Relaxed structures: ThSiO4

Films of ThSiO4 with (110) faces were cut to different thicknesses. Each has the bulk's composition, and bare surfaces. The in-plane lattice was held at the bulk's, and all atoms relaxed.

The (110) surface of ThSiO4 (I41/amd), 5.0 Å film, relaxed in r2SCAN:
12
Lattice="5.9649 0.0032 0 -2.6113 5.3629 0 0 0 17.3078" pbc="T T F"
O 0.446 2.019 6.492
O 2.907 3.347 6.492
Si 1.677 2.683 7.312
Th 0 0 7.443
O 2.033 1.309 8.228
O 1.321 4.057 8.228
O 5.015 1.31 9.08
O -1.661 4.056 9.08
Th 2.982 0.002 9.865
Si -1.306 2.681 9.996
O 3.429 2.021 10.816
O -0.075 3.345 10.816

The (110) surface of ThSiO4 (I41/amd), 5.0 Å film, relaxed in PBEsol:
12
Lattice="5.9451 0 0 -2.6055 5.3437 0 0 0 17.3078" pbc="T T F"
O 0.433 2 6.486
O 2.907 3.344 6.486
Si 1.67 2.672 7.303
Th 0 0 7.456
O 2.022 1.291 8.227
O 1.317 4.052 8.227
O 4.995 1.291 9.081
O -1.655 4.052 9.081
Th 2.973 0 9.852
Si -1.303 2.672 10.005
O 3.405 2 10.822
O -0.066 3.344 10.822

The (110) surface of ThSiO4 (I41/amd), 7.6 Å film, relaxed in r2SCAN:
18
Lattice="5.9649 0.0032 0 -2.6113 5.3629 0 0 0 19.8286" pbc="T T F"
O 0.445 2.01 6.482
O 2.909 3.356 6.482
Si 1.677 2.683 7.307
Th 0 0 7.443
O 2.003 1.327 8.241
O 1.35 4.039 8.241
O 4.892 1.319 9.037
O -1.538 4.047 9.037
Th 2.982 0.002 9.914
Si -1.306 2.681 9.914
O 3.33 2.295 10.791
O 0.024 3.071 10.791
O 1.362 0.301 11.588
O 1.992 5.065 11.588
Th 1.677 2.683 12.386
Si 0 0 12.521
O 0.065 1.403 13.346
O 3.288 3.964 13.346

The (110) surface of ThSiO4 (I41/amd), 7.6 Å film, relaxed in PBEsol:
18
Lattice="5.9451 0 0 -2.6055 5.3437 0 0 0 19.8286" pbc="T T F"
O 0.433 1.99 6.482
O 2.906 3.353 6.482
Si 1.67 2.672 7.308
Th 0 0 7.456
O 1.993 1.309 8.248
O 1.347 4.034 8.248
O 4.873 1.3 9.036
O -1.534 4.044 9.036
Th 2.973 0 9.914
Si -1.303 2.672 9.914
O 3.308 2.278 10.793
O 0.032 3.066 10.793
O 1.366 0.307 11.58
O 1.973 5.037 11.58
Th 1.67 2.672 12.373
Si 0 0 12.521
O 0.071 1.41 13.346
O 3.269 3.933 13.346

The (110) surface of ThSiO4 (I41/amd), 10.1 Å film, relaxed in r2SCAN:
24
Lattice="5.9649 0.0032 0 -2.6113 5.3629 0 0 0 22.3493" pbc="T T F"
O 0.446 2.01 6.481
O 2.908 3.356 6.481
Si 1.677 2.683 7.306
Th 0 0 7.437
O 2.01 1.325 8.237
O 1.344 4.041 8.237
O 4.9 1.316 9.032
O -1.546 4.05 9.032
Th 2.982 0.002 9.91
Si -1.306 2.681 9.91
O 3.359 2.261 10.802
O -0.006 3.106 10.802
O 1.3 0.424 11.548
O 2.054 4.942 11.548
Si 0 0 12.439
Th 1.677 2.683 12.44
O -0.241 1.369 13.317
O 3.594 3.997 13.317
O 2.65 1.359 14.112
O 0.704 4.007 14.112
Th -1.306 2.681 14.912
Si 2.982 0.002 15.043
O 4.213 0.674 15.868
O -0.86 4.692 15.868

The (110) surface of ThSiO4 (I41/amd), 10.1 Å film, relaxed in PBEsol:
24
Lattice="5.9451 0 0 -2.6055 5.3437 0 0 0 22.3493" pbc="T T F"
O 0.434 1.991 6.484
O 2.906 3.353 6.484
Si 1.67 2.672 7.309
Th 0 0 7.455
O 2 1.307 8.247
O 1.34 4.036 8.247
O 4.881 1.297 9.036
O -1.541 4.047 9.036
Th 2.973 0 9.911
Si -1.303 2.672 9.918
O 3.337 2.243 10.81
O 0.003 3.1 10.81
O 1.306 0.429 11.539
O 2.034 4.915 11.539
Si 0 0 12.432
Th 1.67 2.672 12.439
O -0.238 1.375 13.313
O 3.578 3.969 13.313
O 2.643 1.364 14.102
O 0.697 3.979 14.102
Th -1.303 2.672 14.894
Si 2.973 0 15.04
O 4.208 0.681 15.865
O -0.869 4.663 15.865

The (110) surface of ThSiO4 (I41/amd), 12.6 Å film, relaxed in r2SCAN:
30
Lattice="5.9649 0.0032 0 -2.6113 5.3629 0 0 0 24.8701" pbc="T T F"
O 0.445 2.01 6.477
O 2.908 3.356 6.477
Si 1.677 2.683 7.301
Th 0 0 7.435
O 2.01 1.325 8.232
O 1.344 4.041 8.232
O 4.899 1.316 9.03
O -1.545 4.05 9.03
Th 2.982 0.002 9.905
Si -1.306 2.681 9.908
O 3.355 2.266 10.798
O -0.001 3.1 10.798
O 1.306 0.418 11.542
O 2.048 4.948 11.542
Si 0 0 12.435
Th 1.677 2.683 12.435
O -0.196 1.357 13.328
O 3.55 4.009 13.328
O 2.787 1.357 14.072
O 0.567 4.009 14.072
Si 2.982 0.002 14.962
Th -1.306 2.681 14.965
O 4.317 0.386 15.84
O -0.964 4.98 15.84
O 0.31 2.387 16.638
O 3.043 2.979 16.638
Th 0 0 17.436
Si 1.677 2.683 17.569
O 1.611 1.281 18.393
O 1.742 4.085 18.393

The (110) surface of ThSiO4 (I41/amd), 12.6 Å film, relaxed in PBEsol:
30
Lattice="5.9451 0 0 -2.6055 5.3437 0 0 0 24.8701" pbc="T T F"
O 0.433 1.99 6.484
O 2.906 3.353 6.484
Si 1.67 2.672 7.308
Th 0 0 7.456
O 2 1.307 8.246
O 1.34 4.036 8.246
O 4.879 1.297 9.037
O -1.54 4.047 9.037
Th 2.973 0 9.91
Si -1.303 2.672 9.919
O 3.332 2.249 10.809
O 0.008 3.094 10.809
O 1.311 0.423 11.539
O 2.028 4.921 11.539
Si 0 0 12.435
Th 1.67 2.672 12.435
O -0.195 1.364 13.331
O 3.534 3.98 13.331
O 2.778 1.363 14.061
O 0.562 3.981 14.061
Si 2.973 0 14.951
Th -1.303 2.672 14.96
O 4.312 0.389 15.833
O -0.973 4.954 15.833
O 0.298 2.371 16.625
O 3.041 2.973 16.625
Th 0 0 17.414
Si 1.67 2.672 17.562
O 1.599 1.262 18.386
O 1.741 4.082 18.386
